Relaxed structures: YTaO4

In YTaO4, a fraction x of the Y atoms was replaced by Lu. Every composition used one cell of 12 atoms with 2 of these sites, and the atoms and the lattice relaxed.

YLuTa2O8 (P2), relaxed in PBE:
{"group": "P2", "cell": {"a": 5.113, "b": 5.573, "c": 5.294, "beta": 95.87}, "sites": [["Lu", "1a", 0, 0.7231, 0], ["O", "2e", 0.247, 0.4086, 0.8526], ["O", "2e", 0.2473, 0.5945, 0.3473], ["O", "2e", 0.2696, 0.9255, 0.7596], ["O", "2e", 0.2757, 0.0735, 0.2598], ["Ta", "1c", 0.5, 0.1906, 0], ["Ta", "1d", 0.5, 0.8096, 0.5], ["Y", "1b", 0, 0.2726, 0.5]]}
